Crystal record: In4SSeTe4 (C2/m)

In4SSeTe4 was derived from Bi4SSeTe4 (C2/m; itself made from Bi2Te2S by substitution) by replacing Bi by In.

We optimised the atoms and lattice with plane-wave PBE+D3(BJ) in VASP, keeping the symmetry. We then ran r2SCAN (VASP) on the result.

Computing times, on virtual CPUs of a shared server
Method | k-points | One run
PBE+D3(BJ) (VASP) | 8×5×8 | 2.6 min on 6 CPUs
r2SCAN (VASP) | 8×5×8 | 5.8 min on 8 CPUs
One run is the wall time to compute the 10-atom cell from scratch, at fixed geometry with those k-points, plus any analysis of its bands, orbitals and charges, which differs between methods.

A machine-learned potential finds that this structure, once disturbed, distorts and gains at least 32 meV per atom. The density of states is a broadened average over interpolated bands, and can be 20% or more from the value at the Fermi level itself. The formation energy's elemental references include the S8 molecule.

The crystal is monoclinic (C2/m). Its primitive cell in extended XYZ format, in Å:
10
Lattice="0 4.1547 0 -0.8463 0 7.1496 9.3617 -2.0774 -0.0996" pbc="T T T"
S -0.423 2.077 3.575
Se 0 0 0
Te 2.996 0 2.777
Te 5.961 0 0.711
Te 2.554 2.077 6.339
Te 5.519 2.077 4.273
In 1.578 2.077 1.422
In 7.384 2.077 2.113
In 1.131 0 4.937
In 6.938 0 5.628

Formation energy (eV/atom): PBE+D3(BJ) gives −0.296
Volume per atom (Å³): PBE+D3(BJ) gives 27.77
Density of states at E_F (states/eV per atom): PBE+D3(BJ) gives 0.34, r2SCAN gives 0.25

It has no band gap in PBE+D3(BJ).